Magnetic moments of YZrCo6 (R3m)

The starting structure is Materials Project mp-1216240.

VASP relaxed the atoms and the lattice in PBE, with PBE PAW potentials (Co, Y_sv, Zr_sv), a 520 eV cutoff, Gaussian smearing of 0.1 eV and 6×6×6 k-points along the computed cell's own vectors. The spins are collinear and spin–orbit coupling is left out, so no moment has an orbital part. An atom's moment is the part within a sphere round it, so the atoms' moments needn't add up to the cell's. In a test, such moments on V to Ni lay typically 0.2 to 0.4 μB from measured ordered moments.

Computing times, on virtual CPUs of a shared Intel Xeon server
Method | k-points | Work | Runs | Total CPU time
PBE (VASP) | 6×6×6 | 1 cell of 24 atoms, relaxed | 2 | 6.8 h
A total includes any relaxation, mostly from another method's geometry, and further runs for band edges, spin states, other properties or references, whose cells and meshes can differ.

The PBE formation energy is against the pure elements, each relaxed by the same method, and has no fitted corrections. In a test on known compounds, such values lay typically 0.05 eV per atom from measured enthalpies, and over 0.18 in one case of ten. It doesn't show whether the crystal is stable against other compounds.

Net spin moment of the 24-atom cell: PBE gives 19.18 μB
Formation energy: PBE gives −0.186 eV/atom
Volume: PBE gives 13.90 Å³ per atom

In PBE the state given has antiparallel spins that don't cancel, and no gap or one of under 0.1 eV. Its spins started with sizes of 2.5 μB on Co. The crystal was relaxed from a start with parallel spins. No other order was tried, so the true one is left open. The relaxation kept the symmetry of the atoms and their starting spins. Any distortions of under 0.02 Å were then averaged out.

The crystal is trigonal, R3m (No. 160, hexagonal axes), with a = 4.867 Å, c = 48.781 Å. These and the sites are of the conventional cell, and the computed one has 24 atoms.

Element | Site | Position | Spin moment in PBE (μB)
Co | 9b | 0.3330, 0.1665, 0.1274 | 1.30
Co | 9b | 0.1682, 0.3365, 0.2922 | 1.28
Co | 9b | 0.0006, 0.5003, 0.0395 | 1.29
Co | 9b | 0.3343, 0.1672, 0.2079 | 1.14
Co | 3a | 0, 0, 0.3321 | 1.27
Co | 3a | 0, 0, 0.8340 | 1.27
Co | 3a | 0, 0, 0.1681 | 1.25
Co | 3a | 0, 0, 0.6664 | 1.28
Co | 3a | 0, 0, 0.7501 | 1.05
Co | 3a | 0, 0, 0.2499 | 1.05
Y | 3a | 0, 0, 0.4308 | −0.32
Y | 3a | 0, 0, 0.9297 | −0.31
Y | 3a | 0, 0, 0.0694 | −0.33
Zr | 3a | 0, 0, 0.5681 | −0.33
Zr | 3a | 0, 0, 0.9994 | −0.35
Zr | 3a | 0, 0, 0.5006 | −0.31